Crystal record: Au2GeO3 (Cc)

Au2GeO3 was derived from Cu2GeO3 (Cc) by replacing Cu by Au.

How was it computed?
r2SCAN: meta-GGA DFT (VASP), gave the structure
HSE06: hybrid DFT (VASP), at the r2SCAN geometry
PBEsol: plane-wave DFT (VASP), relaxed for itself

Computing times, on virtual CPUs of a shared AMD EPYC server
Method | k-points | One run
r2SCAN (VASP) | 5×5×4 | not given
r2SCAN (GPAW) | 5×5×4 | 23 min on 8 CPUs
PBEsol (VASP) | 5×5×4 | not given
r2SCAN+D3(BJ) (VASP) | 5×5×4 | not given
TASK (VASP) | 5×5×4 | not given
r2SCAN0 (VASP) | 3×3×2 | not given
HSE06 (VASP) | 3×3×2 | not given
One run is the wall time to compute the 12-atom cell from scratch, at fixed geometry with those k-points, plus any analysis of its bands, orbitals and charges, which differs between methods.

An atom moved by 0.8 Å as the cell relaxed, so its bonds may not be those that it was built with. The cell's proportions changed by 35% as it relaxed.

What does the calculation predict?
Property | r2SCAN | HSE06 | PBEsol
Band gap (eV) | 0.73 | 1.61 | 0.32
Formation energy (eV/atom) | −0.711 | n/a | −0.620
Volume per atom (Å³) | 15.36 | n/a | 15.00
Harmonic-mean electron mass (m_e) | 0.575 | n/a | 0.704

In r2SCAN the gap is indirect; the valence edge is mainly Au d. In GPAW, r2SCAN gives a formation energy of −0.649 eV/atom. r2SCAN0 typically makes a semiconductor's gap 0.7 eV too wide. The hybrid r2SCAN0 in the program VASP disagrees on the band gap, giving 2.54 eV.

What is known of its stability?
At 0 K, the machine-learned potential SevenNet-l3i5 finds almost no stiffness against one strain.

Where are the atoms?
data_Au2GeO3
_symmetry_space_group_name_H-M 'Cc'
_symmetry_Int_Tables_number 9
_cell_length_a 6.8
_cell_length_b 11.092
_cell_length_c 5.336
_cell_angle_alpha 90
_cell_angle_beta 113.65
_cell_angle_gamma 90
loop_
_atom_site_label
_atom_site_fract_x
_atom_site_fract_y
_atom_site_fract_z
O1 0.4424 0.0325 0.1998
O2 0.3989 0.2185 0.5294
O3 0.3136 0.4086 0.1281
Au1 0.1147 0.0649 0.9383
Au2 0.3661 0.698 0.343
Ge1 0.0381 0.4116 0.0494